Relaxed structures: In2GaSb3

In In2GaSb3, one Sb atom in 12 (site 2 of 6) was replaced by Ge, Sn or Te. All runs used one cell of 24 atoms, in which the atoms and the lattice relaxed.

In2GaSb3 (Pm), relaxed in r2SCAN (VASP):
{"group": "Pm", "cell": {"a": 7.88, "b": 4.533, "c": 11.116, "beta": 90.19}, "sites": [["Ga", "1a", 0.0039, 0, 0.0002], ["Ga", "1a", 0.3303, 0, 0.3334], ["In", "1a", 0.6658, 0, 0.6677], ["In", "1b", 0.1664, 0.5, 0.667], ["In", "1b", 0.4981, 0.5, 0.0054], ["In", "1b", 0.8344, 0.5, 0.3266], ["Sb", "1a", 0.0131, 0, 0.2413], ["Sb", "1a", 0.3319, 0, 0.5745], ["Sb", "1a", 0.6794, 0, 0.9234], ["Sb", "1b", 0.1568, 0.5, 0.9214], ["Sb", "1b", 0.4863, 0.5, 0.2592], ["Sb", "1b", 0.8337, 0.5, 0.5798]]}

In2GaSb3 (Pm), relaxed in PBEsol (VASP):
{"group": "Pm", "cell": {"a": 7.842, "b": 4.511, "c": 11.055, "beta": 90.15}, "sites": [["Ga", "1a", 0.0038, 0, 0.9999], ["Ga", "1a", 0.3304, 0, 0.3332], ["In", "1a", 0.6654, 0, 0.6678], ["In", "1b", 0.1664, 0.5, 0.6672], ["In", "1b", 0.4979, 0.5, 0.0054], ["In", "1b", 0.8346, 0.5, 0.3265], ["Sb", "1a", 0.0132, 0, 0.2412], ["Sb", "1a", 0.3318, 0, 0.5746], ["Sb", "1a", 0.6792, 0, 0.9234], ["Sb", "1b", 0.1569, 0.5, 0.9216], ["Sb", "1b", 0.4867, 0.5, 0.2593], ["Sb", "1b", 0.8338, 0.5, 0.5799]]}

Ge substituting for Sb (site 2 of 6) in In2GaSb3 (Pm), 1 in 12, relaxed in r2SCAN (VASP):
24
Lattice="0 -8.9947 0 7.8049 -4.4973 -0.0175 -0.0247 4.4973 11.078" pbc="T T T"
Ga 7.771 -4.497 0
Sb 6.58 -11.236 0.895
Sb 2.512 -8.995 0.88
Sb 6.58 -6.753 0.895
Sb 2.506 -4.497 0.862
In 6.409 -11.101 3.72
In 2.767 -8.995 3.723
In 6.409 -6.888 3.72
In 2.6 -4.497 3.703
Sb 1.266 -6.778 4.637
Sb 1.266 -2.217 4.637
Ge 5.212 -8.995 4.737
Sb 5.245 -4.497 4.69
Ga 5.215 -8.995 7.202
Ga 5.199 -4.497 7.355
In 1.274 -2.266 7.437
In 1.274 2.266 7.437
Sb 4.004 -6.767 8.177
Sb 4.004 -2.228 8.177
Sb 7.651 -8.995 8.398
Sb 7.687 -4.497 8.385
In 3.899 -6.744 10.987
In 3.899 -2.251 10.987
Ga 7.746 -4.497 11.053

Ge substituting for Sb (site 2 of 6) in In2GaSb3 (Pm), 1 in 12, relaxed in PBEsol (VASP):
24
Lattice="0 -8.9599 0 7.7603 -4.4799 -0.0154 -0.0217 4.4799 11.0353" pbc="T T T"
Ga 7.724 -4.48 0
Sb 6.544 -11.194 0.895
Sb 2.499 -8.96 0.875
Sb 6.544 -6.726 0.895
Sb 2.493 -4.48 0.863
In 6.37 -11.06 3.702
In 2.753 -8.96 3.7
In 6.37 -6.86 3.702
In 2.584 -4.48 3.69
Sb 1.26 -6.756 4.621
Sb 1.26 -2.204 4.621
Ge 5.186 -8.96 4.719
Sb 5.219 -4.48 4.672
Ga 5.184 -8.96 7.176
Ga 5.169 -4.48 7.327
In 1.268 -2.257 7.41
In 1.268 2.257 7.41
Sb 3.985 -6.742 8.149
Sb 3.985 -2.218 8.149
Sb 7.607 -8.96 8.366
Sb 7.646 -4.48 8.357
In 3.88 -6.718 10.946
In 3.88 -2.242 10.946
Ga 7.702 -4.48 11.015

Sn substituting for Sb (site 2 of 6) in In2GaSb3 (Pm), 1 in 12, relaxed in r2SCAN (VASP):
24
Lattice="0 -9.0404 0 7.8448 -4.5202 -0.0118 -0.0166 4.5202 11.1675" pbc="T T T"
Sb 6.622 -11.31 0.863
Sb 2.503 -9.04 0.873
Sb 6.622 -6.771 0.863
Sb 2.521 -4.52 0.873
In 6.502 -11.263 3.685
In 2.667 -9.04 3.698
In 6.502 -6.818 3.685
In 2.614 -4.52 3.725
Sb 1.281 -6.798 4.687
Sb 5.254 -4.52 4.75
Sb 1.281 -2.242 4.687
Sn 5.241 -9.04 4.787
Ga 5.245 -9.04 7.412
Ga 5.236 -4.52 7.44
In 1.289 -2.264 7.503
In 1.289 2.264 7.503
Sb 4.017 -6.784 8.287
Sb 4.017 -2.256 8.287
Sb 7.726 -9.04 8.463
Sb 7.735 -4.52 8.463
In 3.917 -6.771 11.103
Ga 7.804 -4.52 11.148
In 3.917 -2.269 11.103
Ga 7.807 0 11.126

Sn substituting for Sb (site 2 of 6) in In2GaSb3 (Pm), 1 in 12, relaxed in PBEsol (VASP):
24
Lattice="0 -9.0045 0 7.7962 -4.5022 -0.0063 -0.0087 4.5022 11.1222" pbc="T T T"
Sb 6.582 -11.266 0.862
Sb 2.49 -9.004 0.871
Sb 6.582 -6.743 0.862
Sb 2.508 -4.502 0.876
In 6.459 -11.221 3.666
In 2.656 -9.004 3.678
In 6.459 -6.788 3.666
In 2.6 -4.502 3.712
Sb 1.275 -6.773 4.67
Sb 5.226 -4.502 4.736
Sb 1.275 -2.231 4.67
Sn 5.218 -9.004 4.775
Ga 5.218 -9.004 7.389
Ga 5.209 -4.502 7.416
In 1.286 -2.253 7.474
In 1.286 2.253 7.474
Sb 3.998 -6.758 8.257
Sb 3.998 -2.247 8.257
Sb 7.687 -9.004 8.434
Sb 7.694 -4.502 8.437
In 3.901 -6.746 11.06
Ga 7.763 -4.502 11.111
In 3.901 -2.259 11.06
Ga 7.765 0 11.087

Te substituting for Sb (site 2 of 6) in In2GaSb3 (Pm), 1 in 12, relaxed in r2SCAN (VASP):
24
Lattice="0 -9.125 0 7.9134 -4.5625 0.0054 0.0077 4.5625 11.1606" pbc="T T T"
Ga 7.887 -9.125 0.016
Ga 7.883 -4.562 0.026
Sb 6.666 -11.399 0.847
Sb 2.551 -9.125 0.815
Sb 6.666 -6.851 0.847
Sb 2.541 -4.562 0.83
In 6.644 -6.758 3.67
In 2.65 -4.562 3.665
In 6.644 -2.367 3.67
In 2.556 0 3.651
Sb 1.33 -6.82 4.716
Sb 1.33 -2.305 4.716
Te 5.292 -9.125 4.76
Sb 5.26 -4.562 4.786
Ga 5.313 -4.562 7.486
In 1.307 -2.273 7.548
In 1.307 2.273 7.548
Ga 5.309 0 7.57
Sb 4.06 -6.832 8.258
Sb 4.06 -2.293 8.258
Sb 7.839 -9.125 8.49
Sb 7.817 -4.562 8.486
In 3.979 -6.853 11.091
In 3.979 -2.272 11.091

Te substituting for Sb (site 2 of 6) in In2GaSb3 (Pm), 1 in 12, relaxed in PBEsol (VASP):
24
Lattice="0 -9.0801 0 7.8738 -4.54 0.0074 0.0104 4.54 11.0926" pbc="T T T"
Ga 7.848 -9.08 0.023
Ga 7.844 -4.54 0.037
Sb 6.631 -11.343 0.84
Sb 2.544 -9.08 0.808
Sb 6.631 -6.818 0.84
Sb 2.53 -4.54 0.822
In 2.639 -4.54 3.641
In 2.548 0 3.633
In 6.609 -6.728 3.65
In 6.609 -2.352 3.65
Te 5.267 -9.08 4.734
Sb 1.325 -6.784 4.689
Sb 1.325 -2.296 4.689
Sb 5.233 -4.54 4.757
Ga 5.289 -4.54 7.441
In 1.301 -2.261 7.504
Ga 5.284 0 7.524
In 1.301 2.261 7.504
Sb 4.04 -6.797 8.203
Sb 4.04 -2.283 8.203
Sb 7.803 -9.08 8.444
Sb 7.779 -4.54 8.438
In 3.963 -6.821 11.022
In 3.963 -2.26 11.022
